Computed properties of LuTaO4 (Cmmm)

LuTaO4 was derived from ScTaO4 (Cmmm; itself made from NbO2 by substitution) by replacing Sc by Lu.

Method
The geometry is from PBEsol (VASP, 520 eV cutoff) under symmetry constraints. Values from the machine-learned potential MACE-MPA-0 and r2SCAN (VASP) follow a separate relaxation.

Computing times, on virtual CPUs of a shared server
Method | k-points | One run
PBEsol (VASP) | 5×5×8 | 54 s on 1 CPU
r2SCAN (VASP) | 5×5×8 | 2.8 min on 1 CPU
MACE-MPA-0 | n/a | under 1 s on 1 CPU
One run is the wall time to compute the 6-atom cell from scratch, at fixed geometry with those k-points, plus any analysis of its bands, orbitals and charges, which differs between methods.

A machine-learned potential finds that this structure, once disturbed, distorts and gains at least 5 meV per atom. PBEsol (VASP): With the Lu_3 pseudopotential, Lu's bonds to O and F come out up to about 1% shorter than in all-electron runs with the same functional, and volumes up to 4% smaller. r2SCAN (VASP): With the Lu_3 pseudopotential, Lu's bonds to O and F come out up to about 1% shorter than in all-electron runs with the same functional, and volumes up to 4% smaller.

Structure
The crystal is orthorhombic (Cmmm). Its primitive cell in extended XYZ format, in Å:
6
Lattice="3.4903 -3.3975 0 3.4903 3.3975 0 0 0 3.1772" pbc="T T T"
O 3.49 1.448 0
O 5.708 0 1.589
O 3.49 -1.448 0
O 1.273 0 1.589
Lu 3.49 0 1.589
Ta 0 0 0

Lu has 6 O at 2.15 to 2.22 Å; Ta has 6 O at 1.95 to 2.04 Å.

Properties
Property | PBEsol | MACE-MPA-0 | r2SCAN
Band gap (eV) | 2.63 | n/a | 3.16
Formation energy (eV/atom) | −3.303 | −3.392 | −3.534
Volume per atom (Å³) | 12.56 | 12.95 | 12.64
Bulk modulus (GPa) | 201 | 182 | n/a
Harmonic-mean hole mass (m_e) | 2.18 | n/a | 2.18
Mean electronic permittivity | 4.88 | n/a | n/a
Shear modulus (GPa) | 91 | 84 | n/a
Highest TO phonon at Γ (cm⁻¹) | 815 | 787 | n/a

In PBEsol the valence edge is mainly O p; the conduction edge is mainly Ta d. Local-orbital PBE in the program CP2K disagrees on the harmonic-mean hole mass, giving 3.29 m_e.

Experiment
A sample of this composition has been made, with a cell that fits P2/c (Dias et al., 2016).

Stability
At 0 K, PBEsol finds it unstable, with imaginary vibration at the zone centre (down to 61i cm⁻¹).